Relaxed structures: SnSi4C5

One point defect at a time was put into SnSi4C5: C vacancy (site 1 of 5); C vacancy (site 4 of 5); Si vacancy (site 3 of 4). The perfect cell has 30 atoms. Its lattice was held, and the atoms relaxed.

A neutral C vacancy (site 1 of 5) in SnSi4C5 (Cm), 30-atom cell, spin-polarized, relaxed in PBEsol (GPAW):
29
Lattice="5.2683 4.7586 -0.0025 -5.2683 4.7586 0.0025 -3.8347 0 6.7858" pbc="T T T"
C 5.201 4.726 0.014
C -0.067 6.378 0.016
Si 0.463 1.538 0.927
Si 0.463 4.807 0.927
Si 0.441 7.931 1
C 2.31 4.768 1.112
C -2.958 6.335 1.114
C -2.982 3.172 1.154
Sn -2.384 1.593 2.411
Sn -2.384 4.751 2.411
Sn -2.393 7.931 2.365
C -0.251 1.596 2.72
C -0.251 4.749 2.72
C -0.28 7.931 2.751
Si 0.07 3.172 3.749
Si -5.219 4.751 3.773
Si 0.049 6.352 3.771
C -3.419 1.605 4.321
C -3.419 4.74 4.321
C -3.393 7.931 4.256
Si -8.166 4.75 5.186
Si -2.897 6.353 5.183
Si -2.855 3.172 5.296
C -0.941 3.172 5.365
C -6.261 4.77 5.369
C -0.992 6.333 5.366
Si -0.49 4.759 6.346
Si -5.758 6.344 6.349
Si -5.814 3.172 6.373

A neutral C vacancy (site 4 of 5) in SnSi4C5 (Cm), 30-atom cell, spin-polarized, relaxed in PBEsol (GPAW):
29
Lattice="5.2683 4.7586 -0.0025 -5.2683 4.7586 0.0025 -3.8347 0 6.7858" pbc="T T T"
C 5.217 4.763 0.037
C -0.051 6.34 0.039
C -0.116 3.172 0.066
Si 0.447 1.6 0.999
Si 0.447 4.745 0.999
Si 0.441 7.931 0.989
C -2.978 3.172 1.134
C 2.316 4.733 1.054
C -2.952 6.371 1.056
Sn -2.381 1.574 2.365
Sn -2.381 4.771 2.365
Sn -2.382 7.931 2.361
C -0.265 7.931 2.744
C -0.269 1.601 2.783
C -0.269 4.743 2.783
Si -5.22 4.752 3.77
Si 0.048 6.351 3.768
Si 0.067 3.172 3.911
C -3.401 1.578 4.271
C -3.401 4.767 4.271
C -3.369 7.931 4.276
Si -2.965 3.172 5.224
Si -8.152 4.757 5.193
Si -2.884 6.346 5.19
C -6.249 4.723 5.367
C -0.981 6.38 5.365
Si -0.463 4.806 6.282
Si -5.732 6.297 6.285
Si -5.789 3.172 6.376

A neutral Si vacancy (site 3 of 4) in SnSi4C5 (Cm), 30-atom cell, spin-polarized, relaxed in PBEsol (GPAW):
29
Lattice="5.2683 4.7586 -0.0025 -5.2683 4.7586 0.0025 -3.8347 0 6.7858" pbc="T T T"
C 5.209 4.755 0.042
C -0.059 6.349 0.044
C -0.197 3.172 0.196
Si 0.454 1.584 0.966
Si 0.454 4.76 0.966
Si 0.431 7.931 0.999
C -2.987 3.172 1.133
C 2.312 4.754 1.102
C -2.957 6.35 1.104
Sn -2.393 1.595 2.394
Sn -2.393 4.75 2.394
Sn -2.377 7.931 2.36
C -0.271 1.584 2.736
C -0.271 4.76 2.736
C -0.27 7.931 2.76
Si 0.086 3.172 3.729
Si -5.239 4.747 3.789
Si 0.029 6.356 3.786
C -3.461 1.392 4.19
C -3.461 4.953 4.19
C -3.363 7.931 4.248
Si -8.149 4.749 5.219
Si -2.881 6.355 5.216
C -0.729 3.172 5.379
C -6.251 4.753 5.392
C -0.982 6.35 5.389
Si -0.494 4.76 6.342
Si -5.763 6.343 6.345
Si -5.781 3.172 6.363
